Relaxed structures: ErH2O2Cl

In ErH2O2Cl, one Er atom in 4 was replaced by Ti or Lu. All runs used one cell of 24 atoms, in which the atoms and the lattice relaxed.

ErH2O2Cl (P21/m), spin-polarized, relaxed in PBEsol:
{"group": "P2_1/m", "cell": {"a": 6.162, "b": 3.559, "c": 6.479, "beta": 105.79}, "sites": [["Cl", "2e", 0.2709, 0.25, 0.0695], ["Er", "2e", 0.217, 0.75, 0.3916], ["H", "2e", 0.1339, 0.75, 0.8145], ["H", "2e", 0.3769, 0.25, 0.739], ["O", "2e", 0.0442, 0.75, 0.6636], ["O", "2e", 0.3971, 0.25, 0.5936]]}

Lu substituting for Er in ErH2O2Cl (P21/m), 1 in 4, spin-polarized, relaxed in PBEsol:
24
Lattice="-6.1643 3.5353 -0.0718 6.1643 3.5353 0.0718 1.7593 3.5353 -6.2267" pbc="T T T"
Cl 3.306 4.432 -5.767
Cl 3.306 7.942 -5.767
H 0.641 4.466 -5.075
H 0.641 7.907 -5.075
H -1.016 6.187 -4.628
H 5.154 6.187 -4.57
O 0.914 4.452 -4.131
O 0.914 7.921 -4.131
Er -3.759 6.187 -3.848
O -1.413 6.187 -3.728
Lu 2.445 6.187 -3.745
O 4.763 6.187 -3.667
O -3.016 4.401 -2.57
Er -0.655 4.423 -2.458
O 3.149 4.437 -2.498
Er 5.509 4.415 -2.386
O 0.852 2.651 -2.096
O 0.867 6.187 -2.099
H -3.398 4.416 -1.664
H 2.767 4.422 -1.592
H 1.125 2.651 -1.151
H 1.142 6.187 -1.156
Cl -1.573 2.651 -0.462
Cl -1.553 6.187 -0.456
